Magnetic moments of Hf2Mn3CuBi3 (P63/mcm)

The starting structure is that of Hf5CuSb3 (P63/mcm), with the Hf on one of its sites replaced by Mn, and Sb replaced by Bi.

VASP relaxed the atoms and the lattice in PBE, with PBE PAW potentials (Mn_pv, Cu, Hf_pv, Bi), a 520 eV cutoff, Gaussian smearing of 0.1 eV and 4×4×5 k-points along the computed cell's own vectors. The spins are collinear and spin–orbit coupling is left out, so no moment has an orbital part. An atom's moment is the part within a sphere round it, so the atoms' moments needn't add up to the cell's. In a test, such moments on V to Ni lay typically 0.2 to 0.4 μB from measured ordered moments. In a test, a search of spin orders like the one below ended with antiparallel spins for three in four known antiferromagnets, and with parallel ones for seven in eight ferromagnets.

Computing times, on virtual CPUs of a shared Intel Xeon server
Method | k-points | Work | Runs | Total CPU time
PBE (VASP) | 4×4×5 | 1 cell of 18 atoms, relaxed | 7 | 3.3 h
A total includes any relaxation, mostly from another method's geometry, and further runs for band edges, spin states, other properties or references, whose cells and meshes can differ.

A machine-learned potential finds that the relaxed structure, once disturbed, distorts and gains about 16 meV per atom or more. The PBE formation energy is against the pure elements, each relaxed by the same method, and has no fitted corrections. In a test on known compounds, such values lay typically 0.05 eV per atom from measured enthalpies, and over 0.18 in one case of ten.

The crystal is hexagonal, P63/mcm (No. 193), with a = 8.394 Å, c = 5.894 Å. These and the sites are of the conventional cell, and the computed one has 18 atoms.

Element | Site | Position | Spin moment in PBE (μB)
Mn | 6g | 0, 0.7052, 1/4 | 3.48
Cu | 2b | 0, 0, 0 | 0.00
Hf | 4d | 1/3, 2/3, 0 | −0.26
Bi | 6g | 0, 0.3553, 1/4 | −0.06

Property | Method and value
Net spin moment of the 18-atom cell | PBE gives 19.85 μB
Formation energy | PBE gives 0.228 eV/atom
Volume | PBE gives 19.98 Å³ per atom

In PBE the state given has parallel spins, and no gap or one of under 0.1 eV. Its spins started with sizes of 4 μB on Mn. The crystal was first relaxed from a start with parallel spins, and two other patterns of signs were then tried at that geometry. The first state is the one given. The nearest other had antiparallel spins that don't cancel, with a net moment of 13.08 μB for this cell, and lay 37 meV per atom of Mn above it. An order that wasn't tried may lie lower. The relaxation kept the symmetry of the atoms and their starting spins. Any distortions of under 0.02 Å were then averaged out.

As the formation energy is positive, the crystal is unstable against its elements in this method.